Relaxed structures: GaO

In GaO, every Ga atom was replaced by Al or In. Each began in the structure of GaO, and the atoms and the lattice relaxed within its symmetry.

GaO (Imm2), relaxed in HSE06 (VASP):
{"group": "Imm2", "cell": {"a": 3.089, "b": 8.209, "c": 4.898}, "sites": [["Ga", "4d", 0, 0.3511, 0.002], ["O", "4d", 0, 0.2447, 0.346]]}

GaO (Imm2), relaxed in r2SCAN (VASP):
{"group": "Imm2", "cell": {"a": 3.093, "b": 8.161, "c": 4.881}, "sites": [["Ga", "4d", 0, 0.1486, 0.9988], ["O", "4d", 0, 0.2507, 0.3492]]}

GaO (Imm2), relaxed in LDA (GPAW):
{"group": "Imm2", "cell": {"a": 3.107, "b": 8.05, "c": 4.828}, "sites": [["Ga", "4d", 0, 0.3507, 0.9894], ["O", "4d", 0, 0.2621, 0.3586]]}

GaO (Imm2), relaxed in r2SCAN-L (VASP):
{"group": "Imm2", "cell": {"a": 3.103, "b": 8.175, "c": 4.879}, "sites": [["Ga", "4d", 0, 0.1486, 0.0023], ["O", "4d", 0, 0.2496, 0.6497]]}

AlO (Imm2), relaxed in HSE06 (VASP):
{"group": "Imm2", "cell": {"a": 2.95, "b": 8.277, "c": 4.771}, "sites": [["Al", "4d", 0, 0.344, 0.0079], ["O", "4d", 0, 0.239, 0.3401]]}

AlO (Imm2), relaxed in r2SCAN-L (VASP):
{"group": "Imm2", "cell": {"a": 2.955, "b": 8.247, "c": 4.759}, "sites": [["Al", "4d", 0, 0.3445, 0.0075], ["O", "4d", 0, 0.2392, 0.3405]]}

InO (Immm), relaxed in HSE06 (VASP):
{"group": "Immm", "cell": {"a": 3.916, "b": 3.918, "c": 9.493}, "sites": [["In", "4j", 0, 0.5, 0.354], ["O", "4i", 0, 0, 0.2501]]}

InO (started in Immm), relaxed in PBEsol (VASP):
{"group": "I4/mmm", "cell": {"a": 3.916, "c": 9.479}, "sites": [["In", "4e", 0, 0, 0.1451], ["O", "4d", 0, 0.5, 0.25]]}

InO (Immm), relaxed in r2SCAN (VASP):
{"group": "Immm", "cell": {"a": 3.921, "b": 3.925, "c": 9.513}, "sites": [["In", "4i", 0, 0, 0.1456], ["O", "4j", 0, 0.5, 0.2499]]}

InO (started in Immm), relaxed in LDA (GPAW):
{"group": "I4/mmm", "cell": {"a": 3.856, "c": 9.37}, "sites": [["In", "4e", 0, 0, 0.1444], ["O", "4d", 0, 0.5, 0.25]]}

InO (Immm), relaxed in r2SCAN-L (VASP):
{"group": "Immm", "cell": {"a": 3.923, "b": 3.937, "c": 9.555}, "sites": [["In", "4j", 0, 0.5, 0.3544], ["O", "4i", 0, 0, 0.2505]]}

AlO (Imm2), held on the lattice of GaO, relaxed in HSE06 (VASP):
{"group": "Imm2", "cell": {"a": 3.089, "b": 8.21, "c": 4.898}, "sites": [["Al", "4d", 0, 0.1596, 0.993], ["O", "4d", 0, 0.2617, 0.659]]}

AlO (Imm2), held on the lattice of GaO, relaxed in r2SCAN (VASP):
{"group": "Imm2", "cell": {"a": 3.093, "b": 8.162, "c": 4.881}, "sites": [["Al", "4d", 0, 0.1598, 0.0062], ["O", "4d", 0, 0.2609, 0.3418]]}

AlO (Imm2), held on the lattice of GaO, relaxed in r2SCAN-L (VASP):
{"group": "Imm2", "cell": {"a": 3.103, "b": 8.175, "c": 4.878}, "sites": [["Al", "4d", 0, 0.3409, 0.0064], ["O", "4d", 0, 0.2383, 0.3416]]}
